Relaxed structures: BaNiO3

A uniaxial stress strained BaNiO3 along [0001]. Positive strain is tensile. The atoms and the rest of the lattice relaxed, so that the only stress is the imposed one.

BaNiO3 (P63/mmc), relaxed in LDA (VASP):
{"group": "P6_3/mmc", "cell": {"a": 5.521, "c": 4.721}, "sites": [["Ba", "2c", "1/3", "2/3", 0.25], ["Ni", "2a", 0, 0, 0], ["O", "6h", 0.1494, 0.2989, 0.75]]}

BaNiO3 (P63/mmc), relaxed in OFR2 (VASP):
{"group": "P6_3/mmc", "cell": {"a": 5.591, "c": 4.778}, "sites": [["Ba", "2c", "1/3", "2/3", 0.25], ["Ni", "2a", 0, 0, 0], ["O", "6h", 0.1489, 0.2978, 0.75]]}

BaNiO3 (P63/mmc), -1% uniaxial strain along [0001], relaxed in HSE06 (our DFT code):
{"group": "P6_3/mmc", "cell": {"a": 5.654, "c": 4.727}, "sites": [["Ba", "2c", "1/3", "2/3", 0.25], ["Ni", "2a", 0, 0, 0], ["O", "6h", 0.1454, 0.2909, 0.75]]}

BaNiO3 (P63/mmc), -1% uniaxial strain along [0001], relaxed in PBEsol (our DFT code):
{"group": "P6_3/mmc", "cell": {"a": 5.595, "c": 4.73}, "sites": [["Ba", "2c", "1/3", "2/3", 0.25], ["Ni", "2a", 0, 0, 0], ["O", "6h", 0.1487, 0.2975, 0.75]]}

BaNiO3 (P63/mmc), -1% uniaxial strain along [0001], relaxed in r2SCAN (our DFT code):
{"group": "P6_3/mmc", "cell": {"a": 5.658, "c": 4.731}, "sites": [["Ba", "2c", "1/3", "2/3", 0.25], ["Ni", "2a", 0, 0, 0], ["O", "6h", 0.147, 0.294, 0.75]]}

BaNiO3 (P63/mmc), -1% uniaxial strain along [0001], relaxed in r2SCAN+rVV10 (our DFT code):
{"group": "P6_3/mmc", "cell": {"a": 5.625, "c": 4.711}, "sites": [["Ba", "2c", "1/3", "2/3", 0.25], ["Ni", "2a", 0, 0, 0], ["O", "6h", 0.1479, 0.2959, 0.75]]}

BaNiO3 (P63/mmc), -1% uniaxial strain along [0001], relaxed in OFR2 (VASP):
{"group": "P6_3/mmc", "cell": {"a": 5.6, "c": 4.73}, "sites": [["Ba", "2c", "1/3", "2/3", 0.25], ["Ni", "2a", 0, 0, 0], ["O", "6h", 0.1492, 0.2983, 0.75]]}

BaNiO3 (P63/mmc), -1% uniaxial strain along [0001], relaxed in HISS+SOC (our DFT code):
{"group": "P6_3/mmc", "cell": {"a": 5.633, "c": 4.693}, "sites": [["Ba", "2c", "1/3", "2/3", 0.25], ["Ni", "2a", 0, 0, 0], ["O", "6h", 0.1447, 0.2894, 0.75]]}

BaNiO3 (P63/mmc), -2% uniaxial strain along [0001], relaxed in HSE06 (our DFT code):
{"group": "P6_3/mmc", "cell": {"a": 5.662, "c": 4.679}, "sites": [["Ba", "2c", "1/3", "2/3", 0.25], ["Ni", "2a", 0, 0, 0], ["O", "6h", 0.1457, 0.2914, 0.75]]}

BaNiO3 (P63/mmc), -2% uniaxial strain along [0001], relaxed in PBEsol (our DFT code):
{"group": "P6_3/mmc", "cell": {"a": 5.605, "c": 4.682}, "sites": [["Ba", "2c", "1/3", "2/3", 0.25], ["Ni", "2a", 0, 0, 0], ["O", "6h", 0.149, 0.2981, 0.75]]}

BaNiO3 (P63/mmc), -2% uniaxial strain along [0001], relaxed in r2SCAN (our DFT code):
{"group": "P6_3/mmc", "cell": {"a": 5.668, "c": 4.684}, "sites": [["Ba", "2c", "1/3", "2/3", 0.25], ["Ni", "2a", 0, 0, 0], ["O", "6h", 0.1473, 0.2945, 0.75]]}

BaNiO3 (P63/mmc), -2% uniaxial strain along [0001], relaxed in r2SCAN+rVV10 (our DFT code):
{"group": "P6_3/mmc", "cell": {"a": 5.635, "c": 4.663}, "sites": [["Ba", "2c", "1/3", "2/3", 0.25], ["Ni", "2a", 0, 0, 0], ["O", "6h", 0.1482, 0.2964, 0.75]]}

BaNiO3 (P63/mmc), -2% uniaxial strain along [0001], relaxed in OFR2 (VASP):
{"group": "P6_3/mmc", "cell": {"a": 5.61, "c": 4.683}, "sites": [["Ba", "2c", "1/3", "2/3", 0.25], ["Ni", "2a", 0, 0, 0], ["O", "6h", 0.1495, 0.2989, 0.75]]}

BaNiO3 (P63/mmc), -2% uniaxial strain along [0001], relaxed in HISS+SOC (our DFT code):
{"group": "P6_3/mmc", "cell": {"a": 5.642, "c": 4.646}, "sites": [["Ba", "2c", "1/3", "2/3", 0.25], ["Ni", "2a", 0, 0, 0], ["O", "6h", 0.145, 0.29, 0.75]]}

BaNiO3 (P63/mmc), -3% uniaxial strain along [0001], relaxed in HSE06 (our DFT code):
{"group": "P6_3/mmc", "cell": {"a": 5.672, "c": 4.631}, "sites": [["Ba", "2c", "1/3", "2/3", 0.25], ["Ni", "2a", 0, 0, 0], ["O", "6h", 0.146, 0.292, 0.75]]}

BaNiO3 (P63/mmc), -3% uniaxial strain along [0001], relaxed in PBEsol (our DFT code):
{"group": "P6_3/mmc", "cell": {"a": 5.615, "c": 4.634}, "sites": [["Ba", "2c", "1/3", "2/3", 0.25], ["Ni", "2a", 0, 0, 0], ["O", "6h", 0.1493, 0.2987, 0.75]]}

BaNiO3 (P63/mmc), -3% uniaxial strain along [0001], relaxed in r2SCAN (our DFT code):
{"group": "P6_3/mmc", "cell": {"a": 5.678, "c": 4.636}, "sites": [["Ba", "2c", "1/3", "2/3", 0.25], ["Ni", "2a", 0, 0, 0], ["O", "6h", 0.1475, 0.2951, 0.75]]}

BaNiO3 (P63/mmc), -3% uniaxial strain along [0001], relaxed in LDA (VASP):
{"group": "P6_3/mmc", "cell": {"a": 5.553, "c": 4.579}, "sites": [["Ba", "2c", "1/3", "2/3", 0.25], ["Ni", "2a", 0, 0, 0], ["O", "6h", 0.1504, 0.3008, 0.75]]}

BaNiO3 (P63/mmc), -3% uniaxial strain along [0001], relaxed in r2SCAN+rVV10 (our DFT code):
{"group": "P6_3/mmc", "cell": {"a": 5.645, "c": 4.616}, "sites": [["Ba", "2c", "1/3", "2/3", 0.25], ["Ni", "2a", 0, 0, 0], ["O", "6h", 0.1485, 0.2969, 0.75]]}

BaNiO3 (P63/mmc), -3% uniaxial strain along [0001], relaxed in OFR2 (VASP):
{"group": "P6_3/mmc", "cell": {"a": 5.621, "c": 4.635}, "sites": [["Ba", "2c", "1/3", "2/3", 0.25], ["Ni", "2a", 0, 0, 0], ["O", "6h", 0.1498, 0.2995, 0.75]]}

BaNiO3 (P63/mmc), -3% uniaxial strain along [0001], relaxed in HISS+SOC (our DFT code):
{"group": "P6_3/mmc", "cell": {"a": 5.651, "c": 4.598}, "sites": [["Ba", "2c", "1/3", "2/3", 0.25], ["Ni", "2a", 0, 0, 0], ["O", "6h", 0.1453, 0.2906, 0.75]]}

BaNiO3 (P63/mmc), -3% uniaxial strain along [0001], other dimensions held, relaxed in HSE06 (our DFT code):
{"group": "P6_3/mmc", "cell": {"a": 5.645, "c": 4.631}, "sites": [["Ba", "2c", "1/3", "2/3", 0.25], ["Ni", "2a", 0, 0, 0], ["O", "6h", 0.1465, 0.2931, 0.75]]}

BaNiO3 (P63/mmc), -3% uniaxial strain along [0001], other dimensions held, relaxed in PBEsol (our DFT code):
{"group": "P6_3/mmc", "cell": {"a": 5.585, "c": 4.634}, "sites": [["Ba", "2c", "1/3", "2/3", 0.25], ["Ni", "2a", 0, 0, 0], ["O", "6h", 0.1499, 0.2999, 0.75]]}

BaNiO3 (P63/mmc), -3% uniaxial strain along [0001], other dimensions held, relaxed in r2SCAN (our DFT code):
{"group": "P6_3/mmc", "cell": {"a": 5.649, "c": 4.636}, "sites": [["Ba", "2c", "1/3", "2/3", 0.25], ["Ni", "2a", 0, 0, 0], ["O", "6h", 0.1481, 0.2962, 0.75]]}

BaNiO3 (P63/mmc), -3% uniaxial strain along [0001], other dimensions held, relaxed in r2SCAN+rVV10 (our DFT code):
{"group": "P6_3/mmc", "cell": {"a": 5.616, "c": 4.616}, "sites": [["Ba", "2c", "1/3", "2/3", 0.25], ["Ni", "2a", 0, 0, 0], ["O", "6h", 0.149, 0.2981, 0.75]]}

BaNiO3 (P63/mmc), -3% uniaxial strain along [0001], other dimensions held, relaxed in OFR2 (VASP):
{"group": "P6_3/mmc", "cell": {"a": 5.591, "c": 4.635}, "sites": [["Ba", "2c", "1/3", "2/3", 0.25], ["Ni", "2a", 0, 0, 0], ["O", "6h", 0.1504, 0.3008, 0.75]]}

BaNiO3 (P63/mmc), -3% uniaxial strain along [0001], other dimensions held, relaxed in HISS+SOC (our DFT code):
{"group": "P6_3/mmc", "cell": {"a": 5.625, "c": 4.598}, "sites": [["Ba", "2c", "1/3", "2/3", 0.25], ["Ni", "2a", 0, 0, 0], ["O", "6h", 0.1458, 0.2916, 0.75]]}
